Computed properties of HfTa2NbC4 (Cmmm)

HfTa2NbC4 was built from HfTa2TiC4 (Cmmm; itself made from TaC by substitution) by replacing Ti by Nb.

PBEsol: plane-wave DFT (GPAW), gave the structure
PET-OMAD-S: machine-learned potential, relaxed for itself

Computing times, on virtual CPUs of a shared server
Method | k-points | One run
PBEsol (GPAW) | 8×8×12 | 2.6 min on 4 CPUs
r2SCAN+rVV10 (VASP) | 8×8×12 | not given
PET-OMAD-S | n/a | under 1 s on 1 CPU
One run is the wall time to compute the 8-atom cell from scratch, at fixed geometry with those k-points, plus any analysis of its bands, orbitals and charges, which differs between methods.

The density of states is a broadened average over interpolated bands, and can be 20% or more from the value at the Fermi level itself. The formation energy's elemental references include diamond-cubic C.

The crystal is orthorhombic (Cmmm). Its primitive cell in fractional coordinates:
a, b, c = 5.49, 5.49, 3.168 Å; α, β, γ = 90°, 90°, 109.34°
C 0.7477 0.2523 0
C 0.2548 0.2548 0.5
C 0.7452 0.7452 0.5
C 0.2523 0.7477 0
Nb 0.5 0.5 0
Hf 0 0 0
Ta 0.5 0 0.5
Ta 0 0.5 0.5

Formation energy (eV/atom): PBEsol gives −0.766, PET-OMAD-S gives −0.784
Volume per atom (Å³): PBEsol gives 11.26, PET-OMAD-S gives 11.22
Bulk modulus (GPa): PET-OMAD-S gives 281
Density of states at E_F (states/eV per atom): PBEsol gives 0.33

It has no band gap in PBEsol, and the states at the Fermi level are mainly Ta d and Nb d.

At 0 K, PET-OMAD-S finds no imaginary vibration in a supercell of 64 atoms.